Relaxed structures: Ti5WZn2

In Ti5WZn2, every Zn atom was replaced by Cu, Ga or In. Each began in the structure of Ti5WZn2, and the atoms and the lattice relaxed within its symmetry.

Ti5WZn2 (I4/mmm), relaxed in rev-vdW-DF2 (VASP):
{"group": "I4/mmm", "cell": {"a": 4.539, "c": 12.263}, "sites": [["Ti", "2a", 0, 0, 0], ["Ti", "8g", 0, 0.5, 0.1225], ["W", "2b", 0, 0, 0.5], ["Zn", "4e", 0, 0, 0.2486]]}

Ti5WZn2 (I4/mmm), relaxed in vdW-DF3-opt1 (Quantum ESPRESSO):
{"group": "I4/mmm", "cell": {"a": 4.521, "c": 12.132}, "sites": [["Ti", "2a", 0, 0, 0], ["Ti", "8g", 0, 0.5, 0.1231], ["W", "2b", 0, 0, 0.5], ["Zn", "4e", 0, 0, 0.2484]]}

Ti5WCu2 (I4/mmm), relaxed in PBEsol (our DFT code):
{"group": "I4/mmm", "cell": {"a": 4.427, "c": 12.202}, "sites": [["Cu", "4e", 0, 0, 0.2487], ["Ti", "2a", 0, 0, 0], ["Ti", "8g", 0, 0.5, 0.1263], ["W", "2b", 0, 0, 0.5]]}

Ti5WCu2 (I4/mmm), relaxed in rev-vdW-DF2 (VASP):
{"group": "I4/mmm", "cell": {"a": 4.449, "c": 12.302}, "sites": [["Cu", "4e", 0, 0, 0.2486], ["Ti", "2a", 0, 0, 0], ["Ti", "8g", 0, 0.5, 0.1257], ["W", "2b", 0, 0, 0.5]]}

Ti5WCu2 (I4/mmm), relaxed in r2SCAN+SOC (our DFT code):
{"group": "I4/mmm", "cell": {"a": 4.409, "c": 12.637}, "sites": [["Cu", "4e", 0, 0, 0.2486], ["Ti", "2a", 0, 0, 0], ["Ti", "8g", 0, 0.5, 0.1277], ["W", "2b", 0, 0, 0.5]]}

Ti5WGa2 (I4/mmm), relaxed in PBEsol (our DFT code):
{"group": "I4/mmm", "cell": {"a": 4.583, "c": 11.904}, "sites": [["Ga", "4e", 0, 0, 0.25], ["Ti", "2a", 0, 0, 0], ["Ti", "8g", 0, 0.5, 0.1232], ["W", "2b", 0, 0, 0.5]]}

Ti5WGa2 (I4/mmm), relaxed in rev-vdW-DF2 (VASP):
{"group": "I4/mmm", "cell": {"a": 4.608, "c": 11.955}, "sites": [["Ga", "4e", 0, 0, 0.2497], ["Ti", "2a", 0, 0, 0], ["Ti", "8g", 0, 0.5, 0.123], ["W", "2b", 0, 0, 0.5]]}

Ti5WGa2 (I4/mmm), relaxed in r2SCAN+SOC (our DFT code):
{"group": "I4/mmm", "cell": {"a": 4.603, "c": 12.101}, "sites": [["Ga", "4e", 0, 0, 0.25], ["Ti", "2a", 0, 0, 0], ["Ti", "8g", 0, 0.5, 0.1237], ["W", "2b", 0, 0, 0.5]]}

Ti5WGa2 (I4/mmm), relaxed in HSE06 (our DFT code):
{"group": "I4/mmm", "cell": {"a": 4.543, "c": 12.424}, "sites": [["Ga", "4e", 0, 0, 0.2501], ["Ti", "2a", 0, 0, 0], ["Ti", "8g", 0, 0.5, 0.1247], ["W", "2b", 0, 0, 0.5]]}

Ti5WIn2 (I4/mmm), relaxed in PBEsol (our DFT code):
{"group": "I4/mmm", "cell": {"a": 4.645, "c": 12.781}, "sites": [["In", "4e", 0, 0, 0.2495], ["Ti", "2a", 0, 0, 0], ["Ti", "8g", 0, 0.5, 0.1118], ["W", "2b", 0, 0, 0.5]]}

Ti5WIn2 (I4/mmm), relaxed in rev-vdW-DF2 (VASP):
{"group": "I4/mmm", "cell": {"a": 4.666, "c": 12.864}, "sites": [["In", "4e", 0, 0, 0.2493], ["Ti", "2a", 0, 0, 0], ["Ti", "8g", 0, 0.5, 0.1114], ["W", "2b", 0, 0, 0.5]]}

Ti5WIn2 (I4/mmm), relaxed in vdW-DF3-opt1 (Quantum ESPRESSO):
{"group": "I4/mmm", "cell": {"a": 4.65, "c": 12.779}, "sites": [["In", "4e", 0, 0, 0.2492], ["Ti", "2a", 0, 0, 0], ["Ti", "8g", 0, 0.5, 0.1117], ["W", "2b", 0, 0, 0.5]]}

Ti5WIn2 (I4/mmm), relaxed in r2SCAN+SOC (our DFT code):
{"group": "I4/mmm", "cell": {"a": 4.676, "c": 12.941}, "sites": [["In", "4e", 0, 0, 0.2496], ["Ti", "2a", 0, 0, 0], ["Ti", "8g", 0, 0.5, 0.1122], ["W", "2b", 0, 0, 0.5]]}

Ti5WIn2 (I4/mmm), relaxed in HSE06 (our DFT code):
{"group": "I4/mmm", "cell": {"a": 4.671, "c": 12.918}, "sites": [["In", "4e", 0, 0, 0.2497], ["Ti", "2a", 0, 0, 0], ["Ti", "8g", 0, 0.5, 0.111], ["W", "2b", 0, 0, 0.5]]}
